Relaxed structures: SnSi5C4Ge2

One point defect at a time was put into SnSi5C4Ge2: Ge vacancy (3-fold site); Si-on-Ge antisite (3-fold site). The perfect cell has 48 atoms. Its lattice was held, and the atoms relaxed.

SnSi5C4Ge2 (P3m1), relaxed in PBE:
{"group": "P3m1", "cell": {"a": 3.42, "c": 17.366}, "sites": [["C", "1a", 0, 0, 0.6025], ["C", "1b", "1/3", "2/3", 0.3182], ["C", "1b", "1/3", "2/3", 0.9443], ["C", "1c", "2/3", "1/3", 0.4598], ["Ge", "1a", 0, 0, 0.1437], ["Ge", "1c", "2/3", "1/3", 0.7715], ["Si", "1a", 0, 0, 0.492], ["Si", "1b", "1/3", "2/3", 0.209], ["Si", "1b", "1/3", "2/3", 0.8366], ["Si", "1c", "2/3", "1/3", 0.3506], ["Si", "1c", "2/3", "1/3", 0.6335], ["Sn", "1a", 0, 0, 0.9922]]}

A neutral Ge vacancy (3-fold site) in SnSi5C4Ge2 (P3m1), 48-atom cell, relaxed in PBE:
{"group": "P3m1", "cell": {"a": 6.839, "c": 17.366}, "sites": [["C", "1a", 0, 0, 0.3985], ["C", "1b", "1/3", "2/3", 0.5441], ["C", "1c", "2/3", "1/3", 0.0559], ["C", "1c", "2/3", "1/3", 0.684], ["C", "3d", 0.0008, 0.5004, 0.3985], ["C", "3d", 0.163, 0.326, 0.0535], ["C", "3d", 0.1642, 0.3284, 0.6846], ["C", "3d", 0.3341, 0.1671, 0.5412], ["Ge", "1b", "1/3", "2/3", 0.2271], ["Ge", "3d", 0.0189, 0.5094, 0.8534], ["Ge", "3d", 0.3319, 0.166, 0.2291], ["Si", "1a", 0, 0, 0.5094], ["Si", "1b", "1/3", "2/3", 0.3666], ["Si", "1b", "1/3", "2/3", 0.6558], ["Si", "1c", "2/3", "1/3", 0.1619], ["Si", "1c", "2/3", "1/3", 0.7935], ["Si", "3d", 0.001, 0.5005, 0.5097], ["Si", "3d", 0.1248, 0.2497, 0.7937], ["Si", "3d", 0.1651, 0.3301, 0.1589], ["Si", "3d", 0.3309, 0.1655, 0.651], ["Si", "3d", 0.3331, 0.1665, 0.3679], ["Sn", "1a", 0, 0, 0.9874], ["Sn", "3d", 0.0008, 0.5004, 0.0065]]}

A neutral Si-on-Ge antisite (3-fold site) in SnSi5C4Ge2 (P3m1), 48-atom cell, relaxed in PBE:
{"group": "P3m1", "cell": {"a": 6.839, "c": 17.366}, "sites": [["C", "1a", 0, 0, 0.3976], ["C", "1b", "1/3", "2/3", 0.5405], ["C", "1c", "2/3", "1/3", 0.0559], ["C", "1c", "2/3", "1/3", 0.6822], ["C", "3d", 0, 0.5, 0.3975], ["C", "3d", 0.1659, 0.3317, 0.0553], ["C", "3d", 0.1669, 0.3338, 0.6822], ["C", "3d", 0.3332, 0.1666, 0.5405], ["Ge", "1b", "1/3", "2/3", 0.2277], ["Ge", "3d", 0.001, 0.5005, 0.8567], ["Ge", "3d", 0.333, 0.1665, 0.2285], ["Si", "1a", 0, 0, 0.5081], ["Si", "1a", 0, 0, 0.8543], ["Si", "1b", "1/3", "2/3", 0.3661], ["Si", "1b", "1/3", "2/3", 0.6497], ["Si", "1c", "2/3", "1/3", 0.1635], ["Si", "1c", "2/3", "1/3", 0.7916], ["Si", "3d", 0.0003, 0.5002, 0.5082], ["Si", "3d", 0.1644, 0.3287, 0.7916], ["Si", "3d", 0.1662, 0.3324, 0.1629], ["Si", "3d", 0.3333, 0.1666, 0.3665], ["Si", "3d", 0.3336, 0.1668, 0.6497], ["Sn", "1a", 0, 0, 0.0049], ["Sn", "3d", 0.5001, 0.0002, 0.0081]]}
